Relaxed structures: AlBAs2

Biaxial strain was applied to AlBAs2 in the (0001) plane. Positive strain is tensile. Indices refer to the conventional cell of the ordered crystal (R3m). On the cubic axes of the simpler crystal in which B and Al aren't told apart, (0001) is of the type {111}. The atoms and the rest of the lattice relaxed, so that the only stress is the imposed one.

AlBAs2 (R3m), relaxed in PBEsol+D3(BJ) (GPAW):
{"group": "R3m", "cell": {"a": 3.642, "c": 18.499}, "sites": [["Al", "3a", 0, 0, 0.0018], ["As", "3a", 0, 0, 0.1338], ["As", "3a", 0, 0, 0.6128], ["B", "3a", 0, 0, 0.5016]]}

AlBAs2 (R3m), -0.8% biaxial strain in the (0001) plane, relaxed in PBEsol (Quantum ESPRESSO):
{"group": "R3m", "cell": {"a": 3.649, "c": 18.664}, "sites": [["Al", "3a", 0, 0, 0.0017], ["As", "3a", 0, 0, 0.1337], ["As", "3a", 0, 0, 0.6128], ["B", "3a", 0, 0, 0.5018]]}

AlBAs2 (R3m), -0.8% biaxial strain in the (0001) plane, relaxed in PBEsol+D3(BJ) (GPAW):
{"group": "R3m", "cell": {"a": 3.613, "c": 18.556}, "sites": [["Al", "3a", 0, 0, 0.0022], ["As", "3a", 0, 0, 0.1338], ["As", "3a", 0, 0, 0.6124], ["B", "3a", 0, 0, 0.5016]]}

AlBAs2 (R3m), +0.8% biaxial strain in the (0001) plane, relaxed in PBEsol (Quantum ESPRESSO):
{"group": "R3m", "cell": {"a": 3.708, "c": 18.549}, "sites": [["Al", "3a", 0, 0, 0.0009], ["As", "3a", 0, 0, 0.1337], ["As", "3a", 0, 0, 0.6136], ["B", "3a", 0, 0, 0.5018]]}

AlBAs2 (R3m), +0.8% biaxial strain in the (0001) plane, relaxed in PBEsol+D3(BJ) (GPAW):
{"group": "R3m", "cell": {"a": 3.671, "c": 18.443}, "sites": [["Al", "3a", 0, 0, 0.9986], ["As", "3a", 0, 0, 0.3868], ["As", "3a", 0, 0, 0.8661], ["B", "3a", 0, 0, 0.4984]]}

AlBAs2 (R3m), +1.6% biaxial strain in the (0001) plane, relaxed in PBEsol (Quantum ESPRESSO):
{"group": "R3m", "cell": {"a": 3.737, "c": 18.492}, "sites": [["Al", "3a", 0, 0, 0.9995], ["As", "3a", 0, 0, 0.3861], ["As", "3a", 0, 0, 0.8662], ["B", "3a", 0, 0, 0.4982]]}

AlBAs2 (R3m), +1.6% biaxial strain in the (0001) plane, relaxed in PBEsol+D3(BJ) (GPAW):
{"group": "R3m", "cell": {"a": 3.7, "c": 18.387}, "sites": [["Al", "3a", 0, 0, 0.999], ["As", "3a", 0, 0, 0.3864], ["As", "3a", 0, 0, 0.8661], ["B", "3a", 0, 0, 0.4984]]}

AlBAs2 (R3m), +1.6% biaxial strain in the (0001) plane, other dimensions held, relaxed in PBEsol (Quantum ESPRESSO):
{"group": "R3m", "cell": {"a": 3.737, "c": 18.606}, "sites": [["Al", "3a", 0, 0, 0.9994], ["As", "3a", 0, 0, 0.3862], ["As", "3a", 0, 0, 0.8663], ["B", "3a", 0, 0, 0.4981]]}

AlBAs2 (R3m), +1.6% biaxial strain in the (0001) plane, other dimensions held, relaxed in PBEsol+D3(BJ) (GPAW):
{"group": "R3m", "cell": {"a": 3.7, "c": 18.5}, "sites": [["Al", "3a", 0, 0, 0.999], ["As", "3a", 0, 0, 0.3866], ["As", "3a", 0, 0, 0.8662], ["B", "3a", 0, 0, 0.4983]]}
